Relaxed structures: YScIn2N4

In YScIn2N4, every In atom was replaced by Al or Ga. Each began in the structure of YScIn2N4, and the atoms and the lattice relaxed within its symmetry.

YScAl2N4 (R3m), relaxed in r2SCAN (VASP):
{"group": "R3m", "cell": {"a": 3.109, "c": 60.872}, "sites": [["Al", "3a", 0, 0, 0.1244], ["Al", "3a", 0, 0, 0.4956], ["Al", "3a", 0, 0, 0.6244], ["Al", "3a", 0, 0, 0.7532], ["N", "3a", 0, 0, 0.0681], ["N", "3a", 0, 0, 0.1804], ["N", "3a", 0, 0, 0.3093], ["N", "3a", 0, 0, 0.4388], ["N", "3a", 0, 0, 0.5626], ["N", "3a", 0, 0, 0.6915], ["N", "3a", 0, 0, 0.8098], ["N", "3a", 0, 0, 0.9392], ["Sc", "3a", 0, 0, 0.251], ["Sc", "3a", 0, 0, 0.3799], ["Y", "3a", 0, 0, 0.0004], ["Y", "3a", 0, 0, 0.8715]]}

YScAl2N4 (R3m), relaxed in PBEsol (VASP):
{"group": "R3m", "cell": {"a": 3.101, "c": 60.577}, "sites": [["Al", "3a", 0, 0, 0.2471], ["Al", "3a", 0, 0, 0.3756], ["Al", "3a", 0, 0, 0.5042], ["Al", "3a", 0, 0, 0.8756], ["N", "3a", 0, 0, 0.0609], ["N", "3a", 0, 0, 0.1901], ["N", "3a", 0, 0, 0.3086], ["N", "3a", 0, 0, 0.4372], ["N", "3a", 0, 0, 0.5614], ["N", "3a", 0, 0, 0.6906], ["N", "3a", 0, 0, 0.8193], ["N", "3a", 0, 0, 0.9322], ["Sc", "3a", 0, 0, 0.6203], ["Sc", "3a", 0, 0, 0.7489], ["Y", "3a", 0, 0, 0.1283], ["Y", "3a", 0, 0, 0.9996]]}

YScGa2N4 (R3m), unstable to distortion according to a learned potential, relaxed in r2SCAN (VASP):
{"group": "R3m", "cell": {"a": 3.185, "c": 61.316}, "sites": [["Ga", "3a", 0, 0, 0.1245], ["Ga", "3a", 0, 0, 0.497], ["Ga", "3a", 0, 0, 0.6245], ["Ga", "3a", 0, 0, 0.7521], ["N", "3a", 0, 0, 0.0661], ["N", "3a", 0, 0, 0.1823], ["N", "3a", 0, 0, 0.31], ["N", "3a", 0, 0, 0.438], ["N", "3a", 0, 0, 0.563], ["N", "3a", 0, 0, 0.6907], ["N", "3a", 0, 0, 0.8104], ["N", "3a", 0, 0, 0.9384], ["Sc", "3a", 0, 0, 0.2513], ["Sc", "3a", 0, 0, 0.3789], ["Y", "3a", 0, 0, 0.0002], ["Y", "3a", 0, 0, 0.8726]]}

YScGa2N4 (R3m), unstable to distortion according to a learned potential, relaxed in PBEsol (VASP):
{"group": "R3m", "cell": {"a": 3.174, "c": 60.942}, "sites": [["Ga", "3a", 0, 0, 0.1245], ["Ga", "3a", 0, 0, 0.4972], ["Ga", "3a", 0, 0, 0.6245], ["Ga", "3a", 0, 0, 0.7518], ["N", "3a", 0, 0, 0.0657], ["N", "3a", 0, 0, 0.1826], ["N", "3a", 0, 0, 0.31], ["N", "3a", 0, 0, 0.4378], ["N", "3a", 0, 0, 0.5632], ["N", "3a", 0, 0, 0.6906], ["N", "3a", 0, 0, 0.8105], ["N", "3a", 0, 0, 0.9383], ["Sc", "3a", 0, 0, 0.2514], ["Sc", "3a", 0, 0, 0.3787], ["Y", "3a", 0, 0, 0.0002], ["Y", "3a", 0, 0, 0.8728]]}

YScGa2N4 (R3m), held on the lattice of YScIn2N4, relaxed in r2SCAN (VASP):
{"group": "R3m", "cell": {"a": 3.329, "c": 64.267}, "sites": [["Ga", "3a", 0, 0, 0.2475], ["Ga", "3a", 0, 0, 0.3745], ["Ga", "3a", 0, 0, 0.5014], ["Ga", "3a", 0, 0, 0.8744], ["N", "3a", 0, 0, 0.0627], ["N", "3a", 0, 0, 0.1904], ["N", "3a", 0, 0, 0.3106], ["N", "3a", 0, 0, 0.4376], ["N", "3a", 0, 0, 0.5635], ["N", "3a", 0, 0, 0.6905], ["N", "3a", 0, 0, 0.8176], ["N", "3a", 0, 0, 0.9357], ["Sc", "3a", 0, 0, 0.6209], ["Sc", "3a", 0, 0, 0.7478], ["Y", "3a", 0, 0, 0.1259], ["Y", "3a", 0, 0, 0.9989]]}

YScGa2N4 (R3m), held on the lattice of YScIn2N4, relaxed in PBEsol (VASP):
{"group": "R3m", "cell": {"a": 3.314, "c": 63.815}, "sites": [["Ga", "3a", 0, 0, 0.1256], ["Ga", "3a", 0, 0, 0.4989], ["Ga", "3a", 0, 0, 0.6255], ["Ga", "3a", 0, 0, 0.7523], ["N", "3a", 0, 0, 0.0639], ["N", "3a", 0, 0, 0.1828], ["N", "3a", 0, 0, 0.3095], ["N", "3a", 0, 0, 0.4362], ["N", "3a", 0, 0, 0.5625], ["N", "3a", 0, 0, 0.6892], ["N", "3a", 0, 0, 0.8097], ["N", "3a", 0, 0, 0.9372], ["Sc", "3a", 0, 0, 0.2522], ["Sc", "3a", 0, 0, 0.379], ["Y", "3a", 0, 0, 0.0011], ["Y", "3a", 0, 0, 0.8743]]}
